Crystal record: CrCo2Cu (R-3m)

The starting structure is that of VCo2Ni (R-3m), with V replaced by Cr, and Ni replaced by Cu.

Method
VASP relaxed the atoms and the lattice in PBE, with PBE PAW potentials (Cr_pv, Co, Cu), a 520 eV cutoff, Gaussian smearing of 0.1 eV and 6×6×6 k-points along the computed cell's own vectors. The spins are collinear and spin–orbit coupling is left out, so no moment has an orbital part. An atom's moment is the part within a sphere round it, so the atoms' moments needn't add up to the cell's. In a test, such moments on V to Ni lay typically 0.2 to 0.4 μB from measured ordered moments. In a test, a search of spin orders like the one below ended with antiparallel spins for three in four known antiferromagnets, and with parallel ones for seven in eight ferromagnets.

Computing times, on virtual CPUs of a shared server
Method | k-points | Work | Runs | Total CPU time
PBE (VASP) | 6×6×6 | 1 cell of 12 atoms, relaxed | 7 | 14 h
A total includes any relaxation, mostly from another method's geometry, and further runs for band edges, spin states, other properties or references, whose cells and meshes can differ.

The PBE formation energy is against the pure elements, each relaxed by the same method, and has no fitted corrections. In a test on known compounds, such values lay typically 0.05 eV per atom from measured enthalpies, and over 0.18 in one case of ten.

Results
Net spin moment of the 12-atom cell: PBE gives 1.73 μB
Formation energy: PBE gives 0.148 eV/atom
Volume: PBE gives 11.09 Å³ per atom

In PBE the state given has antiparallel spins that don't cancel, and no gap or one of under 0.1 eV. Its spins started with sizes of 3 μB on Cr and 2.5 μB on Co. The crystal was first relaxed from a start with parallel spins, and two other patterns of signs were then tried at that geometry. The first state is the one given. The nearest other had antiparallel spins that cancel, and lay 19 meV per atom of Cr above it. An order that wasn't tried may lie lower. The relaxation kept the symmetry of the atoms and their starting spins. Any distortions of under 0.02 Å were then averaged out.

As the formation energy is positive, the crystal is unstable against its elements in this method.

Structure
The crystal is trigonal, R-3m (No. 166, hexagonal axes), with a = 5.005 Å, c = 18.399 Å. These and the sites are of the conventional cell, and the computed one has 12 atoms.

Element | Site | Position | Spin moment in PBE (μB)
Cr | 3a | 0, 0, 0 | 2.03
Cr | 6c | 0, 0, 0.2117 | −0.32
Co | 18h | 0.1660, 0.3320, 0.1122 | 0.03
Cu | 9e | 0, 1/2, 0 | 0.03